NaBiSO (I41md)

NaBiSO was built from NaBiS2 (I41/amd) by replacing 50% of the S by O in an ordered pattern.

We optimised the atoms and lattice with plane-wave r2SCAN in VASP, keeping the symmetry. We then ran the hybrid HSE06@PBE (GPAW) on the result. For comparison we relaxed it with PBE (VASP).

Computing times, on virtual CPUs of a shared server
Method | k-points | One run
r2SCAN (VASP) | 6×6×6 | not given
r2SCAN (GPAW) | 6×6×6 | 10 min on 8 CPUs
PBE (VASP) | 6×6×6 | not given
mBJ (VASP) | 6×6×6 | not given
HSE06@PBE (GPAW) | 4×4×4 | 12 min on 4 CPUs
One run is the wall time to compute the 8-atom cell from scratch, at fixed geometry with those k-points, plus any analysis of its bands, orbitals and charges, which differs between methods.

A machine-learned potential finds that this structure, once disturbed, distorts and gains at least 107 meV per atom. The HSE06@PBE k-mesh misses a band edge, which was reached by a step of 0.10 eV along the r2SCAN bands. Spin-orbit coupling is left out of the properties listed below, though the crystal holds Bi. The formation energy's elemental references include the S8 molecule. In r2SCAN, the conduction edge lies off the points of symmetry and was only roughly located, which at times puts the electron mass 10% or more off.

The crystal is tetragonal (I41md). Its primitive cell in fractional coordinates:
a, b, c = 6.517, 6.517, 6.517 Å; α, β, γ = 131.32°, 131.32°, 71.3°
Na 0.9792 0.9792 0
Na 0.7292 0.2292 0.5
O 0.4901 0.9901 0.5
O 0.7401 0.7401 0
S 0.9982 0.4982 0.5
S 0.2482 0.2482 0
Bi 0.2825 0.7825 0.5
Bi 0.5325 0.5325 0

At 0 K, the machine-learned potential MACE-MPA-0 finds it unstable, with imaginary vibration at the zone centre (down to 221i cm⁻¹).

Property | Method and value
Band gap (eV) | r2SCAN gives 0.61, HSE06@PBE gives 0.85, PBE gives 0.50
Formation energy (eV/atom) | r2SCAN gives −1.024, PBE gives −0.913
Volume per atom (Å³) | r2SCAN gives 19.10, PBE gives 19.73
Harmonic-mean electron mass (m_e) | r2SCAN gives 0.372, PBE gives 0.394

In r2SCAN the gap is direct; the valence edge is mainly S p and Bi s; the conduction edge is mainly Bi p.